ZnMn4S2Te3 (R3m)

This crystal was modelled from MgCd4S2Te3 (R3m; itself made from CdTe by substitution) by replacing Mg by Zn, then replacing Cd by Mn.

r2SCAN: meta-GGA DFT (our DFT code), gave the structure
HSE06: hybrid DFT (our DFT code), at the r2SCAN geometry
PBEsol: plane-wave DFT (VASP), relaxed for itself

Computing times, on virtual CPUs of a shared AMD EPYC server
Method | k-points | One run
r2SCAN (our DFT code) | 8×8×8 | 2.1 min on 4 CPUs
r2SCAN (VASP) | 8×8×8 | not given
PBEsol (VASP) | 8×8×8 | not given
HSE06 (our DFT code) | 4×4×4 | 74 s on 6 CPUs
HSE12 (our DFT code) | 4×4×4 | 1.9 min on 6 CPUs
PBEsol+DMFT (w2dynamics) | 10×10×10 | not given
One run is the wall time to compute the 10-atom cell from scratch, at fixed geometry with those k-points, plus any analysis of its bands, orbitals and charges, which differs between methods. DMFT's k-points and times are for primitive cells, which can have fewer atoms, and one run covers its bands and all the iterations of its loop.

Spin-orbit coupling is left out of the properties listed below, though the crystal holds Te. The formation energy's elemental references include antiferromagnetic fcc Mn and the S8 molecule. The density of states is a broadened average over interpolated bands, and can be 20% or more from the value at the Fermi level itself. The spins were started parallel, and another order may lie lower.

The crystal is trigonal, R3m (No. 160, hexagonal axes), with a = 4.249 Å, c = 52.429 Å. Its sites are Zn 3a (0, 0, 0.1972); S 3a (0, 0, 0.9463), 3a (0, 0, 0.1526); Mn 3a (0, 0, 0.9926), 3a (0, 0, 0.6014), 3a (0, 0, 0.8080), 3a (0, 0, 0.4001); Te 3a (0, 0, 0.5487), 3a (0, 0, 0.7552), 3a (0, 0, 0.3477).

Property | r2SCAN | HSE06 | PBEsol
Band gap (eV) | 0.27 | 1.04 | 0.00
Formation energy (eV/atom) | −0.711 | n/a | −0.134
Spin moment per atom (μB) | 2.00 | 2.00 | 1.90
Volume per atom (Å³) | 27.33 | n/a | 25.46
Density of states at E_F (states/eV per atom) | n/a | n/a | 0.48

The r2SCAN gap is so narrow that the bands may be crossed or inverted. LDA in our DFT code disagrees on the density of states at E_F, giving 0.75 states/eV per atom. The hybrid HSE12 in our DFT code disagrees on the band gap, giving 1.32 eV. Dynamical mean-field theory (PBEsol+DMFT in w2dynamics; U = 6 eV and J = 0.76 eV on Mn d; a static U of 3 eV on S p and 2 eV on Te p) describes the paramagnet at 600 K. Such results depend on U and J, and a gap is typically 0.6 eV off. The paramagnet is an insulator, whose gap is set by a wide band with few states. It has a gap of about 1.8 eV and unscreened d moments of up to 4.8 μB.

At 0 K, the machine-learned potential PET-OMat-S finds no imaginary vibration in a supercell of 40 atoms.